Relaxed structures: TaNbCo6

In TaNbCo6, every Co atom was replaced by Al, Mo or Rh. Each began in the structure of TaNbCo6, and the atoms and the lattice relaxed within its symmetry.

TaNbAl6 (P4/mmm), relaxed in PBEsol (VASP):
{"group": "P4/mmm", "cell": {"a": 3.968, "c": 7.934}, "sites": [["Al", "1c", 0.5, 0.5, 0], ["Al", "1d", 0.5, 0.5, 0.5], ["Al", "4i", 0, 0.5, 0.2488], ["Nb", "1b", 0, 0, 0.5], ["Ta", "1a", 0, 0, 0]]}

TaNbMo6 (P4/mmm), held on the lattice of TaNbCo6, relaxed in PBEsol (VASP):
{"group": "P4/mmm", "cell": {"a": 3.585, "c": 7.17}, "sites": [["Mo", "1c", 0.5, 0.5, 0], ["Mo", "1d", 0.5, 0.5, 0.5], ["Mo", "4i", 0, 0.5, 0.2525], ["Nb", "1b", 0, 0, 0.5], ["Ta", "1a", 0, 0, 0]]}
